Computed properties of C3Ge12Si (R3m)

This crystal was built from Sn3Ge12Si (R3m; itself made from Ge by substitution) by replacing Sn by C.

Method
We optimised the atoms and lattice with plane-wave r2SCAN in our DFT code, keeping the symmetry. For comparison we relaxed it with PBEsol (our DFT code) and the machine-learned potential PET-MAD-S 1.6.

Computing times, on virtual CPUs of a shared AMD EPYC server
Method | k-points | One run
r2SCAN (our DFT code) | 9×9×9 | 4.2 min on 2 CPUs
r2SCAN (VASP) | 9×9×9 | not given
PBEsol (our DFT code) | 9×9×9 | 2.9 min on 2 CPUs
PET-MAD-S 1.6 | n/a | under 1 s on 1 CPU
One run is the wall time to compute the 16-atom cell from scratch, at fixed geometry with those k-points, plus any analysis of its bands, orbitals and charges, which differs between methods.

An atom moved by 0.9 Å as the cell relaxed, so its bonds may not be those that it was built with. The formation energy's elemental references include diamond-cubic C. The density of states is a broadened average over interpolated bands, and can be 20% or more from the value at the Fermi level itself.

Structure
The crystal is trigonal (R3m). Its primitive cell in POSCAR format:
C3Ge12Si
1.0
1.8623 -3.2256 0
3.7246 0 0
-1.8623 -1.0752 24.5195
Si Ge C
1 12 3
Direct
0.0004 0.9992 0.9987
0.3682 0.2636 0.8953
0.7146 0.5708 0.8562
0.7475 0.505 0.7576
0.0938 0.8125 0.7188
0.1267 0.7466 0.6199
0.473 0.054 0.581
0.5059 0.9883 0.4824
0.8523 0.2953 0.443
0.2208 0.5584 0.3377
0.5888 0.8223 0.2335
0.622 0.756 0.1339
0.9681 0.0638 0.0957
0.341 0.318 0.9771
0.8793 0.2414 0.3621
0.2476 0.5048 0.2572

Properties
Property | Method and value
Formation energy (eV/atom) | r2SCAN gives 0.449, PBEsol gives 0.450, PET-MAD-S 1.6 gives 0.439
Volume per atom (Å³) | r2SCAN gives 18.41, PBEsol gives 18.30, PET-MAD-S 1.6 gives 18.26
Bulk modulus (GPa) | PET-MAD-S 1.6 gives 89
Density of states within 0.4 eV of E_F (states/eV per atom) | r2SCAN gives 0.08, PBEsol gives 0.14

It has no band gap in r2SCAN.

Stability
At 0 K, PET-MAD-S 1.6 finds no imaginary vibration in a supercell of 64 atoms. In r2SCAN it is unstable against its elements.